Relaxed structures: Ta4NbIr5

Films of Ta4NbIr5 were cut with (110) or (101) faces. Each has the bulk's composition, and bare surfaces. Indices refer to the conventional cell of the ordered crystal (P4/mmm). On the tetragonal axes of the simpler crystal in which Nb and Ta aren't told apart, (110) is of the type {110} and (101) is of the type {501}. The in-plane lattice was held at the bulk's, and all atoms relaxed.

The (110) surface of Ta4NbIr5 (P4/mmm), 8.1 Å film, relaxed in r2SCAN:
40
Lattice="19.2661 0 0 0 4.0538 0 0 0 19.0445" pbc="T T F"
Ta 3.657 2.027 6.38
Ta 7.539 2.027 6.401
Ta 11.727 2.027 6.401
Ta 15.609 2.027 6.38
Nb 0 2.027 6.514
Ir 2.04 0 6.602
Ir 5.881 0 6.584
Ir 9.633 0 6.587
Ir 13.385 0 6.584
Ir 17.226 0 6.602
Nb 0 0 8.532
Ta 3.923 0 8.47
Ta 7.763 0 8.49
Ta 11.503 0 8.49
Ta 15.343 0 8.47
Ir 2.029 2.027 8.541
Ir 5.825 2.027 8.525
Ir 9.633 2.027 8.493
Ir 13.441 2.027 8.525
Ir 17.237 2.027 8.541
Ir 2.029 0 10.503
Ir 5.825 0 10.519
Ir 13.441 0 10.519
Ir 17.237 0 10.503
Nb 0 2.027 10.512
Ir 9.633 0 10.551
Ta 3.923 2.027 10.575
Ta 7.763 2.027 10.555
Ta 11.503 2.027 10.555
Ta 15.343 2.027 10.575
Ir 2.04 2.027 12.442
Ir 17.226 2.027 12.442
Nb 0 0 12.531
Ir 5.881 2.027 12.46
Ir 9.633 2.027 12.457
Ir 13.385 2.027 12.46
Ta 7.539 0 12.644
Ta 11.727 0 12.644
Ta 3.657 0 12.664
Ta 15.609 0 12.664

The (110) surface of Ta4NbIr5 (P4/mmm), 8.1 Å film, relaxed in PBEsol:
40
Lattice="19.2263 0 0 0 4.0283 0 0 0 19.0445" pbc="T T F"
Nb 0 2.014 6.521
Ta 3.754 2.014 6.47
Ta 7.645 2.014 6.468
Ta 11.581 2.014 6.468
Ta 15.473 2.014 6.47
Ir 2.006 0 6.621
Ir 5.822 0 6.599
Ir 9.613 0 6.599
Ir 13.405 0 6.599
Ir 17.22 0 6.621
Nb 0 0 8.535
Ta 3.886 0 8.514
Ta 7.714 0 8.516
Ta 11.512 0 8.516
Ta 15.34 0 8.514
Ir 1.961 2.014 8.539
Ir 5.793 2.014 8.517
Ir 9.613 2.014 8.511
Ir 13.433 2.014 8.517
Ir 17.266 2.014 8.539
Ir 1.961 0 10.505
Ir 5.793 0 10.528
Ir 9.613 0 10.534
Ir 13.433 0 10.528
Ir 17.266 0 10.505
Nb 0 2.014 10.509
Ta 3.886 2.014 10.53
Ta 7.714 2.014 10.528
Ta 11.512 2.014 10.528
Ta 15.34 2.014 10.53
Ir 2.006 2.014 12.423
Ir 5.822 2.014 12.446
Ir 9.613 2.014 12.445
Ir 13.405 2.014 12.446
Ir 17.22 2.014 12.423
Nb 0 0 12.523
Ta 3.754 0 12.574
Ta 7.645 0 12.577
Ta 11.581 0 12.577
Ta 15.473 0 12.574

The (101) surface of Ta4NbIr5 (P4/mmm), 11.3 Å film, relaxed in r2SCAN:
40
Lattice="19.4782 0 0 0 2.8665 0 0 0 23.7109" pbc="T T F"
Ta 11.358 0 6.561
Ir 1.852 1.433 6.763
Ta 15.265 0 7.238
Ir 5.339 1.433 7.18
Ir 9.284 1.433 7.493
Nb 19.272 0 7.786
Ir 13.116 1.433 8.024
Ta 3.432 0 8.307
Ta 7.158 0 8.385
Ir 17.019 1.433 8.619
Ta 10.873 0 9.139
Ir 1.384 1.433 9.481
Ta 14.815 0 9.843
Ir 5.399 1.433 10.023
Ir 8.573 1.433 10.298
Nb 18.623 0 10.51
Ir 12.578 1.433 10.847
Ta 3.166 0 11.161
Ir 16.458 1.433 11.526
Ta 6.9 0 11.842
Ta 10.483 0 11.869
Ir 0.925 1.433 12.185
Ta 14.217 0 12.55
Ir 4.805 1.433 12.863
Nb 18.239 0 13.201
Ir 8.81 1.433 13.413
Ir 11.984 1.433 13.688
Ta 2.569 0 13.868
Ir 15.999 1.433 14.23
Ta 6.51 0 14.571
Ir 0.364 1.433 15.092
Ta 10.225 0 15.325
Ta 13.951 0 15.404
Ir 4.268 1.433 15.687
Nb 17.59 0 15.925
Ir 8.099 1.433 16.218
Ta 2.118 0 16.473
Ir 12.044 1.433 16.531
Ir 15.531 1.433 16.948
Ta 6.025 0 17.15

The (101) surface of Ta4NbIr5 (P4/mmm), 11.3 Å film, relaxed in PBEsol:
40
Lattice="19.4362 0 0 0 2.8484 0 0 0 23.7109" pbc="T T F"
Ta 11.32 0 6.626
Ir 1.742 1.424 6.733
Ta 15.233 0 7.238
Ir 5.42 1.424 7.253
Ir 9.277 1.424 7.63
Nb 19.142 0 7.768
Ir 13.091 1.424 8.069
Ta 3.391 0 8.191
Ta 7.173 0 8.587
Ir 16.96 1.424 8.683
Ta 10.926 0 9.235
Ir 1.349 1.424 9.421
Ta 14.799 0 9.837
Ir 5.165 1.424 9.977
Ir 8.722 1.424 10.405
Nb 18.597 0 10.504
Ir 12.627 1.424 10.916
Ta 3.043 0 11.133
Ir 16.449 1.424 11.546
Ta 6.797 0 11.718
Ta 10.549 0 11.993
Ir 0.897 1.424 12.165
Ta 14.303 0 12.578
Ir 4.719 1.424 12.795
Nb 18.185 0 13.207
Ir 8.624 1.424 13.306
Ir 12.181 1.424 13.734
Ta 2.547 0 13.874
Ir 15.997 1.424 14.29
Ta 6.42 0 14.476
Ir 0.386 1.424 15.028
Ta 10.173 0 15.123
Ta 13.955 0 15.52
Ir 4.255 1.424 15.642
Nb 17.64 0 15.943
Ir 8.068 1.424 16.081
Ta 2.113 0 16.473
Ir 11.926 1.424 16.458
Ir 15.604 1.424 16.978
Ta 6.026 0 17.085
